Relaxed structures: HfZr3O8

In HfZr3O8, every Zr atom was replaced by Ti or Sn. Each began in the structure of HfZr3O8, and the atoms and the lattice relaxed within its symmetry.

HfZr3O8 (P1), relaxed in WC (SIESTA):
12
Lattice="0.0068 -0.0004 -5.2518 0.0157 -5.0541 -0.0001 -5.0706 -0.0003 -0.0014" pbc="T T T"
Hf -3.743 -3.697 -5.083
O -1.932 -4.695 -4.561
O -5.004 -2.339 -4.034
O -2.478 -2.339 -3.85
O -4.449 -4.694 -3.342
Zr -1.214 -3.704 -2.785
Zr -3.759 -1.343 -2.462
O -1.912 -0.375 -1.94
O -5.002 -2.726 -1.394
O -2.477 -2.734 -1.213
O -4.457 -0.34 -0.704
Zr -1.223 -1.343 -0.155

HfTi3O8 (P2), relaxed in r2SCAN (VASP):
{"group": "P2", "cell": {"a": 4.64, "b": 5.566, "c": 4.982, "beta": 90.85}, "sites": [["Hf", "1c", 0.5, 0.9267, 0], ["O", "2e", 0.2128, 0.1429, 0.1783], ["O", "2e", 0.2359, 0.3684, 0.6759], ["O", "2e", 0.2662, 0.8638, 0.6542], ["O", "2e", 0.2712, 0.6284, 0.1705], ["Ti", "1a", 0, 0.4216, 0], ["Ti", "1b", 0, 0.0775, 0.5], ["Ti", "1d", 0.5, 0.5673, 0.5]]}

HfSn3O8 (P1), held on the lattice of HfZr3O8, relaxed in r2SCAN (VASP):
12
Lattice="0.0081 -0.0004 -5.2706 0.0173 -5.0595 -0.0001 -5.084 0.0013 -0.0002" pbc="T T T"
Hf -3.596 -3.771 -5.061
O -1.955 -4.905 -4.469
O -0.077 -2.59 -4.379
O -4.479 -4.925 -3.465
O -2.647 -2.634 -3.483
Sn -1.034 -3.789 -2.955
Sn -3.591 -1.275 -2.359
O -1.985 -0.082 -1.8
O -0.032 -2.55 -1.704
O -2.623 -2.382 -0.839
O -4.5 -0.19 -0.816
Sn -1.045 -1.26 -0.295

HfSn3O8 (P1), held on the lattice of HfZr3O8, relaxed in PBEsol (VASP) (doubtful: this method may have relaxed the cell to another structure than the given one):
12
Lattice="0.0082 -0.0003 -5.2443 0.016 -5.0403 0 -5.0604 0 0" pbc="T T T"
Hf -3.672 -3.717 -5.087
O -1.957 -4.78 -4.507
O -0.026 -2.442 -4.199
O -2.593 -2.527 -3.596
O -4.455 -4.819 -3.429
Sn -1.086 -3.746 -2.887
Sn -3.639 -1.304 -2.396
O -1.963 -0.184 -1.851
O -5.011 -2.691 -1.536
O -2.534 -2.486 -0.963
O -4.467 -0.28 -0.78
Sn -1.102 -1.267 -0.237

HfSn3O8 (P1), held on the lattice of HfZr3O8, relaxed in WC (SIESTA) (doubtful: this method may have relaxed the cell to another structure than the given one):
12
Lattice="0.0068 -0.0003 -5.2516 0.0157 -5.054 -0.0001 -5.0707 -0.0003 -0.0014" pbc="T T T"
Hf -3.74 -3.721 -5.097
O -1.937 -4.685 -4.557
O 0.009 -2.372 -4.072
O -2.554 -2.385 -3.799
O -4.43 -4.706 -3.368
Sn -1.176 -3.708 -2.804
Sn -3.712 -1.324 -2.445
O -1.902 -0.338 -1.918
O -5.016 -2.745 -1.42
O -2.502 -2.669 -1.161
O -4.439 -0.356 -0.707
Sn -1.183 -1.318 -0.172
